Cubic Mg4AlNbO8 from first principles

The starting structure is that of Mg2SnO4 (Fd-3m), with Sn replaced by equal parts of Al and Nb in one ordered arrangement.

How was it computed?
VASP relaxed the cell in r2SCAN, with PBE PAW potentials (O, Mg, Al, Nb_sv), a 520 eV cutoff, Gaussian smearing of 0.02 eV. That geometry also served for the hybrid HSE06 (VASP).

Computing times, on virtual CPUs of a shared AMD EPYC server
Method | k-points | One run
r2SCAN (VASP) | 5×5×5 | 2.1 min on 1 CPU
LAK (VASP) | 5×5×5 | 2.7 min on 1 CPU
TASK (VASP) | 5×5×5 | 68 s on 1 CPU
TPSSh (VASP) | 3×3×3 | 6.4 min on 2 CPUs
HSE06 (VASP) | 3×3×3 | 8.7 min on 2 CPUs
HSE06+BSE (VASP) | 6×6×6 | 15 min on 16 CPUs
One run is the wall time to compute the 14-atom cell from scratch, at fixed geometry with those k-points, plus any analysis of its bands, orbitals and charges, which differs between methods. The time of a method with +BSE in its name includes its semilocal bands and screening, but not the run whose gap it borrows.

For the thermal conductivity, force constants were fitted to randomly displaced supercells, with k-meshes of their own, for the phonons' Boltzmann equation with three-phonon, four-phonon and isotope scattering. The crystal is perfect, ordered and at its 0 K volume, and conduction and scattering by electrons are left out. With r2SCAN or PBEsol, half of about 90 measured crystals came within a fifth and nine in ten within a factor of 2, not counting the softest and most anharmonic, for which no value is given. Heat that tunnels between modes is added, by Wigner's formula. Where no program gave Born charges under r2SCAN, PBEsol's were used, which in eleven tests changed a value by up to 4%. A learned potential lacks long-range dipole forces, and is typically 10 to 25% from DFT.

What does the calculation predict?
Property | r2SCAN | HSE06
Band gap (eV) | 4.11 | 5.34
Formation energy (eV/atom) | −3.079 | n/a
Volume per atom (Å³) | 10.39 | n/a
Mean lattice thermal conductivity at 300 K (W/(m K)) | 15.1 | n/a

In r2SCAN the gap is direct; the valence edge is mainly O p; the conduction edge is mainly Nb d. The machine-learned potential PET-MAD-S 1.6 disagrees on the mean lattice thermal conductivity at 300 K, giving 10.8 W/(m K). Excitons were added by the Bethe-Salpeter equation (HSE06+BSE, in VASP), on PBEsol bands moved rigidly to the gap of HSE06. In tests, such excitons' binding energies lay up to 35% above those of published calculations. The ions are held still. In a polar crystal their screening weakens the real binding, at times severalfold if it is well under 1 eV. The equation's k-mesh and limited bands can put its refractive index 5% off, or 10% near the absorption edge. HSE06's gap is often 1 to 3 eV too narrow in a wide-gap crystal, and about 1 eV in a thin film, which puts the excitons too low by as much, and an index up to 15% too high. In HSE06+BSE, the lowest direct exciton's binding energy is 0.99 eV and the mean refractive index at 589 nm is 1.90. The binding energy counts from the smallest direct gap, and that exciton is dark or weak.

What is known of its stability?
At 0 K, r2SCAN finds no imaginary vibration at the zone centre.

Where are the atoms?
The crystal is cubic (F-43m). Its primitive cell in extended XYZ format, in Å:
14
Lattice="0 4.1742 4.1742 4.1742 0 4.1742 4.1742 4.1742 0" pbc="T T T"
O 1.045 3.129 3.129
O 3.129 3.129 1.045
O 3.129 1.045 3.129
O 5.249 5.249 5.249
O 1.045 1.045 1.045
O 5.249 3.099 3.099
O 3.099 3.099 5.249
O 3.099 5.249 3.099
Mg 7.344 7.344 7.344
Mg 5.179 7.344 5.179
Mg 5.179 5.179 7.344
Mg 7.344 5.179 5.179
Al 2.087 2.087 2.087
Nb 4.174 4.174 4.174